Relaxed structures: In2AlAs2Sb

In In2AlAs2Sb, a fraction x of the Al atoms was replaced by Ga. Every composition used one cell of 12 atoms with 2 of these sites, and the atoms and the lattice relaxed.

In2AlAs2Sb (started in Cm), relaxed in TPSSh (VASP):
12
Lattice="-2.5898 4.3162 5.5414 2.5906 4.318 -5.5425 -7.1691 2.1579 -0.022" pbc="T T T"
As 2.497 4.318 -5.415
In -1.156 4.318 -2.31
Sb -3.96 4.316 -1.983
In -4.642 2.158 -0.36
In -4.642 6.475 -0.36
As -0.093 4.317 0.127
Al -0.721 2.159 1.277
Al -0.72 6.476 1.277
As -3.117 2.158 1.817
As -3.117 6.475 1.817
In -3.746 4.317 3.232
Sb -6.55 4.315 3.559

In4AlGaAs4Sb2 (P1), relaxed in TPSSh (VASP):
12
Lattice="-2.5951 4.3174 5.5453 2.5962 4.3192 -5.5462 -7.1724 2.1582 -0.0166" pbc="T T T"
As 2.506 4.318 -5.425
In -1.156 4.316 -2.308
Sb -3.961 4.319 -1.984
In -4.645 2.162 -0.36
In -4.648 6.474 -0.358
As -0.091 4.316 0.126
Ga -0.723 2.154 1.3
Al -0.721 6.477 1.274
As -3.127 2.157 1.823
As -3.118 6.481 1.816
In -3.746 4.324 3.23
Sb -6.552 4.316 3.569

In4AlGaAs4Sb2 (P1), relaxed in HSE06 (VASP):
12
Lattice="-2.5924 4.306 5.5363 2.591 4.3043 -5.5356 -7.1587 2.1537 -0.0145" pbc="T T T"
As 2.504 4.304 -5.42
In -1.157 4.301 -2.306
Sb -3.954 4.306 -1.974
In -4.636 2.156 -0.355
In -4.636 6.456 -0.354
As -0.087 4.306 0.117
Ga -0.721 2.153 1.294
Al -0.722 6.458 1.276
As -3.126 2.152 1.822
As -3.118 6.459 1.817
In -3.744 4.309 3.226
Sb -6.54 4.307 3.569
